Relaxed structures: Nb3Au

The amount of V in Nb3Au was varied, by putting it in place of one Nb atom in cells of 32, 16 and 8 atoms. In each cell the atoms and the lattice relaxed.

V substituting for Nb in Nb3Au (Pm-3n), 4.17% V, spin-polarized, relaxed in r2SCAN:
{"group": "I-4m2", "cell": {"a": 10.419, "c": 10.405}, "sites": [["Au", "8i", 0, 0.2483, 0.8783], ["Au", "8i", 0, 0.25, 0.3757], ["Nb", "2b", 0, 0, 0.5], ["Nb", "2c", 0, 0.5, 0.25], ["Nb", "2d", 0, 0.5, 0.75], ["Nb", "4e", 0, 0, 0.246], ["Nb", "4f", 0, 0.5, 0.0006], ["Nb", "16j", 0.1248, 0.2499, 0.6259], ["Nb", "16j", 0.1251, 0.2488, 0.1254], ["V", "2a", 0, 0, 0]]}

V substituting for Nb in Nb3Au (Pm-3n), 4.17% V, spin-polarized, relaxed in PBEsol:
{"group": "I-4m2", "cell": {"a": 10.331, "c": 10.312}, "sites": [["Au", "8i", 0, 0.2479, 0.8776], ["Au", "8i", 0, 0.2494, 0.3745], ["Nb", "2b", 0, 0, 0.5], ["Nb", "2c", 0, 0.5, 0.25], ["Nb", "2d", 0, 0.5, 0.75], ["Nb", "4e", 0, 0, 0.2424], ["Nb", "4f", 0, 0.5, 0.001], ["Nb", "16j", 0.1246, 0.2503, 0.6251], ["Nb", "16j", 0.1251, 0.2491, 0.1247], ["V", "2a", 0, 0, 0]]}

V substituting for Nb in Nb3Au (Pm-3n), 8.33% V, spin-polarized, relaxed in r2SCAN:
{"group": "I-42m", "cell": {"a": 7.354, "c": 10.377}, "sites": [["Au", "8i", 0.2497, 0.2497, 0.8783], ["Nb", "2b", 0, 0, 0.5], ["Nb", "4e", 0, 0, 0.2479], ["Nb", "16j", 0.1232, 0.3729, 0.1259], ["V", "2a", 0, 0, 0]]}

V substituting for Nb in Nb3Au (Pm-3n), 8.33% V, spin-polarized, relaxed in PBEsol:
{"group": "I-42m", "cell": {"a": 7.295, "c": 10.268}, "sites": [["Au", "8i", 0.2491, 0.2491, 0.8772], ["Nb", "2b", 0, 0, 0.5], ["Nb", "4e", 0, 0, 0.2431], ["Nb", "16j", 0.124, 0.3735, 0.125], ["V", "2a", 0, 0, 0]]}

V substituting for Nb in Nb3Au (Pm-3n), 16.7% V, spin-polarized, relaxed in r2SCAN:
{"group": "P-4m2", "cell": {"a": 5.178, "c": 5.163}, "sites": [["Au", "2g", 0, 0.5, 0.2407], ["Nb", "1d", 0, 0, 0.5], ["Nb", "4k", 0.2496, 0.5, 0.7496], ["V", "1a", 0, 0, 0]]}

V substituting for Nb in Nb3Au (Pm-3n), 16.7% V, spin-polarized, relaxed in PBEsol:
{"group": "P-4m2", "cell": {"a": 5.137, "c": 5.104}, "sites": [["Au", "2g", 0, 0.5, 0.2418], ["Nb", "1d", 0, 0, 0.5], ["Nb", "4k", 0.2491, 0.5, 0.7501], ["V", "1a", 0, 0, 0]]}

V substituting for Nb in Nb3Au (Pm-3n), 16.7% V, spin-polarized, relaxed in HSE06:
{"group": "P-4m2", "cell": {"a": 5.166, "c": 5.163}, "sites": [["Au", "2g", 0, 0.5, 0.2405], ["Nb", "1d", 0, 0, 0.5], ["Nb", "4k", 0.2502, 0.5, 0.7489], ["V", "1a", 0, 0, 0]]}
